Relaxed structures: AgNCO

The amount of Co in AgNCO was varied, by putting it in place of one Ag atom in cells of 48 and 24 atoms. In each cell the atoms and the lattice relaxed.

Co substituting for Ag in AgNCO (R-3), 8.33% Co, spin-polarized, relaxed in HSE06:
48
Lattice="-0.2094 -8.9975 -3.7002 8.2882 4.7595 -3.8935 8.0369 -4.3729 3.8321" pbc="T T T"
N 7.214 -1.121 -5.18
N 5.361 -6.91 -5.061
N 11.552 -4.854 -5.15
N 10.666 -1.692 -4.484
N 4.578 -3.572 -4.389
N 8.964 -7.461 -4.322
O 7.038 -0.623 -4.085
O 4.966 -7.295 -3.962
Ag 14.149 -6.735 -3.951
O 11.992 -5.041 -4.027
Co 3.086 -8.259 -3.91
Ag 7.422 2.039 -3.882
C 10.341 -2.016 -3.411
C 5.059 -3.654 -3.328
C 8.845 -7.072 -3.226
C 15.418 -5.977 -2.4
C 5.939 2.457 -2.402
C 2.851 -9.42 -2.337
O 6.76 -9.638 -1.95
Ag 10.992 -3.492 -1.956
O 13.418 -2.629 -2.044
Ag 6.147 -2.41 -1.977
Ag 8.924 -1.504 -1.885
O 4.009 -0.574 -1.945
Ag 5.142 -5.122 -1.751
O 9.302 1.125 -1.759
O 12.108 -7.857 -1.66
Ag 7.303 -7.027 -1.74
Ag 10.097 -6.196 -1.71
O 2.715 -6.114 -1.713
C 13.207 1.04 -1.588
C 10.26 -11.39 -1.382
C 0.721 -2.734 -1.42
C 7.299 -1.443 -0.471
C 5.79 -6.589 -0.3
C 11.115 -4.894 -0.316
Ag 1.84 -1.604 0.013
Ag 13.278 -0.426 -0.007
O 3.969 -3.548 0.126
Ag 8.776 -11.238 0.211
O 9.161 -7.961 0.225
O 10.817 -1.283 0.221
N 7.135 -1.052 0.619
N 5.465 -6.981 0.75
N 11.56 -4.91 0.762
N 4.452 -3.635 1.238
N 8.957 -7.528 1.339
N 10.622 -1.84 1.298

Co substituting for Ag in AgNCO (R-3), 8.33% Co, spin-polarized, relaxed in PBEsol:
48
Lattice="-0.2135 -8.681 -3.6294 8.1123 4.6309 -3.8926 7.7931 -4.2022 3.74" pbc="T T T"
N 7.097 -1.081 -5.154
N 11.299 -4.626 -5.109
N 5.236 -6.669 -4.995
N 10.419 -1.537 -4.477
N 4.443 -3.424 -4.373
N 8.698 -7.155 -4.32
O 6.893 -0.561 -4.066
Ag 13.881 -6.491 -4.027
O 11.751 -4.81 -3.986
Co 3.079 -8.043 -3.903
O 4.842 -7.085 -3.896
Ag 7.226 2.04 -3.903
Ag 0.775 -6.877 -3.515
C 10.118 -1.902 -3.391
C 4.952 -3.478 -3.304
C 8.533 -6.775 -3.209
C 15.088 -5.796 -2.465
C 5.803 2.406 -2.421
C 2.784 -9.061 -2.323
O 13.084 -2.595 -2.055
Ag 10.702 -3.405 -2.015
Ag 6.127 -2.314 -2.035
O 6.468 -9.247 -1.904
O 4.001 -0.519 -1.895
Ag 7.019 -6.681 -1.773
Ag 8.775 -1.441 -1.843
O 9.089 1.122 -1.828
O 11.698 -7.566 -1.729
Ag 9.718 -5.95 -1.675
O 2.613 -5.789 -1.706
Ag 4.976 -4.831 -1.691
C 12.851 1.06 -1.654
C 10.021 -11.003 -1.379
C 0.661 -2.586 -1.409
C 7.164 -1.356 -0.497
C 10.806 -4.711 -0.361
C 5.575 -6.314 -0.309
Ag 12.928 -0.324 -0.061
Ag 1.651 -1.397 0.011
O 3.713 -3.444 0.067
O 8.968 -7.664 0.152
O 10.522 -1.091 0.181
N 6.925 -0.972 0.599
N 5.277 -6.764 0.745
N 11.274 -4.706 0.726
N 4.23 -3.504 1.169
N 10.354 -1.709 1.241
N 8.708 -7.227 1.258

Co substituting for Ag in AgNCO (R-3), 8.33% Co, spin-polarized, relaxed in r2SCAN:
48
Lattice="-0.2141 -8.6434 -3.6573 8.0639 4.5884 -3.8645 7.7696 -4.1742 3.7482" pbc="T T T"
N 11.205 -4.638 -5.036
N 6.944 -1.044 -5.046
N 5.272 -6.616 -4.934
N 4.424 -3.438 -4.451
N 10.354 -1.582 -4.538
N 8.718 -7.126 -4.389
Ag 13.698 -6.421 -3.969
O 11.648 -4.841 -3.904
O 6.756 -0.555 -3.932
Ag 7.261 1.955 -3.861
Co 3.004 -7.879 -3.815
O 4.872 -6.986 -3.816
C 10.035 -1.889 -3.451
C 4.907 -3.502 -3.382
C 8.553 -6.751 -3.288
C 14.894 -5.684 -2.362
C 2.74 -9.017 -2.263
C 5.836 2.38 -2.337
O 13.035 -2.573 -1.969
Ag 5.973 -2.29 -1.996
O 6.472 -9.211 -1.859
Ag 10.662 -3.315 -1.943
Ag 8.655 -1.4 -1.891
O 9.109 1.108 -1.876
O 11.676 -7.536 -1.814
Ag 7.061 -6.73 -1.764
O 2.625 -5.846 -1.814
Ag 4.97 -4.896 -1.756
O 3.965 -0.535 -1.82
Ag 9.752 -5.923 -1.713
C 12.794 1.025 -1.699
C 0.724 -2.685 -1.486
C 9.945 -10.869 -1.405
C 7.076 -1.358 -0.439
C 5.598 -6.325 -0.271
C 10.764 -4.681 -0.279
Ag 12.897 -0.388 -0.086
O 3.736 -3.383 -0.014
Ag 1.779 -1.52 -0.026
O 8.907 -7.777 0.081
O 10.488 -1.148 0.112
Ag 8.448 -10.74 0.183
N 6.881 -0.979 0.657
N 5.292 -6.737 0.784
N 11.227 -4.684 0.799
N 4.241 -3.473 1.1
N 8.698 -7.315 1.197
N 10.296 -1.685 1.214

Co substituting for Ag in AgNCO (R-3), 16.7% Co, spin-polarized, relaxed in HSE06:
24
Lattice="-0.0695 -0.089 5.6516 8.3834 4.7347 1.7082 -8.0524 4.0772 1.9136" pbc="T T T"
C -0.618 2.569 1.381
Ag 5.282 3.895 1.838
O 2.836 3.027 2.033
N -0.804 3.023 2.443
N 2.633 2.498 3.125
C -4.974 3.763 3.314
O -0.995 3.493 3.547
O 4.249 5.451 3.732
Ag -0.538 6.143 3.746
Ag 2.168 7.308 3.662
C 2.463 1.966 4.152
N -4.607 3.613 4.415
N 4.757 5.352 4.831
C -2.088 6.468 5.177
Ag -1.893 1.665 5.48
O -4.196 3.441 5.561
O 1.277 5.343 5.677
Ag 1.009 2.113 5.768
C 5.247 5.257 5.887
N -2.456 6.053 6.199
N 1.085 5.744 6.805
Co -4.751 4.734 7.331
O -2.848 5.621 7.284
C 0.901 6.136 7.892

Co substituting for Ag in AgNCO (R-3), 16.7% Co, spin-polarized, relaxed in PBEsol:
24
Lattice="-0.1166 -0.1036 5.5767 8.2186 4.5846 1.5999 -7.8578 3.8297 1.9432" pbc="T T T"
C -0.522 2.354 1.346
Ag 5.118 3.785 1.767
O 2.74 3.006 2.003
N -0.733 2.831 2.412
N 2.581 2.442 3.092
C -4.818 3.577 3.288
O -0.944 3.32 3.511
O 4.05 5.227 3.575
Ag 1.979 7.184 3.606
Ag -0.557 5.918 3.657
C 2.449 1.865 4.121
N -4.491 3.406 4.422
N 4.583 5.138 4.666
C -2.063 6.136 5.084
Ag -1.771 1.462 5.365
O 1.272 5.223 5.518
O -4.091 3.201 5.577
Ag 1.016 1.761 5.734
C 5.101 5.046 5.729
N -2.408 5.689 6.12
N 1.023 5.591 6.651
Co -4.581 4.38 7.231
O -2.787 5.228 7.209
C 0.786 5.959 7.754

Co substituting for Ag in AgNCO (R-3), 16.7% Co, spin-polarized, relaxed in r2SCAN:
24
Lattice="-0.1155 -0.0866 5.5959 8.1793 4.5921 1.6203 -7.795 3.7932 1.9607" pbc="T T T"
C -0.619 2.425 1.423
Ag 5.138 3.752 1.743
O 2.759 2.959 1.923
N -0.804 2.856 2.502
N 2.562 2.463 3.044
C -4.797 3.556 3.364
O 4.04 5.236 3.534
O -0.99 3.315 3.626
Ag 2.091 7.069 3.58
Ag -0.453 5.826 3.711
C 2.402 1.953 4.092
N -4.449 3.387 4.479
N 4.569 5.14 4.635
C -1.961 6.118 5.182
Ag -1.877 1.556 5.415
O 1.298 4.97 5.543
O -4.038 3.193 5.635
Ag 0.926 2.029 5.702
C 5.075 5.046 5.692
N -2.307 5.709 6.223
N 1.077 5.411 6.663
Co -4.579 4.487 7.342
O -2.697 5.291 7.329
C 0.863 5.838 7.739
